Relaxed structures: CrMoCN

In CrMoCN, one C atom in 8 was replaced by B, O or Si. All runs used one cell of 32 atoms, in which the atoms and the lattice relaxed.

B substituting for C in CrMoCN (P-6m2), 1 in 8, relaxed in PBEsol:
{"group": "P3m1", "cell": {"a": 5.545, "c": 10.862}, "sites": [["B", "1a", 0, 0, 0.3857], ["C", "1a", 0, 0, 0.613], ["C", "3d", 0.0012, 0.5006, 0.3844], ["C", "3d", 0.5002, 0.0004, 0.6171], ["Cr", "1c", "2/3", "1/3", 0.0002], ["Cr", "1c", "2/3", "1/3", 0.5007], ["Cr", "3d", 0.1665, 0.3329, 0.9993], ["Cr", "3d", 0.1704, 0.3408, 0.5018], ["Mo", "1c", "2/3", "1/3", 0.2517], ["Mo", "1c", "2/3", "1/3", 0.7499], ["Mo", "3d", 0.1655, 0.3311, 0.7494], ["Mo", "3d", 0.1686, 0.3372, 0.2489], ["N", "1b", "1/3", "2/3", 0.1116], ["N", "1b", "1/3", "2/3", 0.8858], ["N", "3d", 0.3329, 0.1664, 0.1131], ["N", "3d", 0.3336, 0.1668, 0.8865]]}

O substituting for C in CrMoCN (P-6m2), 1 in 8, relaxed in PBEsol:
{"group": "P3m1", "cell": {"a": 5.531, "c": 10.845}, "sites": [["C", "1a", 0, 0, 0.6156], ["C", "3d", 0.0018, 0.5009, 0.615], ["C", "3d", 0.5003, 0.0006, 0.3844], ["Cr", "1c", "2/3", "1/3", 0.4998], ["Cr", "1c", "2/3", "1/3", 0.9995], ["Cr", "3d", 0.1662, 0.3324, 0.0002], ["Cr", "3d", 0.1675, 0.335, 0.5012], ["Mo", "1c", "2/3", "1/3", 0.25], ["Mo", "1c", "2/3", "1/3", 0.7492], ["Mo", "3d", 0.1667, 0.3334, 0.7502], ["Mo", "3d", 0.1713, 0.3426, 0.249], ["N", "1b", "1/3", "2/3", 0.1169], ["N", "1b", "1/3", "2/3", 0.8877], ["N", "3d", 0.3332, 0.1666, 0.1131], ["N", "3d", 0.3334, 0.1667, 0.8862], ["O", "1a", 0, 0, 0.3838]]}

Si substituting for C in CrMoCN (P-6m2), 1 in 8, relaxed in PBEsol:
{"group": "P3m1", "cell": {"a": 5.595, "c": 10.943}, "sites": [["C", "1a", 0, 0, 0.6131], ["C", "3d", 0.0027, 0.5013, 0.383], ["C", "3d", 0.5015, 0.003, 0.6214], ["Cr", "1c", "2/3", "1/3", 0.5012], ["Cr", "1c", "2/3", "1/3", 0.9996], ["Cr", "3d", 0.166, 0.332, 0.9973], ["Cr", "3d", 0.1811, 0.3622, 0.5079], ["Mo", "1c", "2/3", "1/3", 0.2515], ["Mo", "1c", "2/3", "1/3", 0.7518], ["Mo", "3d", 0.1636, 0.3272, 0.7507], ["Mo", "3d", 0.1744, 0.3487, 0.2418], ["N", "1b", "1/3", "2/3", 0.1068], ["N", "1b", "1/3", "2/3", 0.8846], ["N", "3d", 0.3338, 0.1669, 0.8861], ["N", "3d", 0.334, 0.167, 0.1114], ["Si", "1a", 0, 0, 0.3922]]}
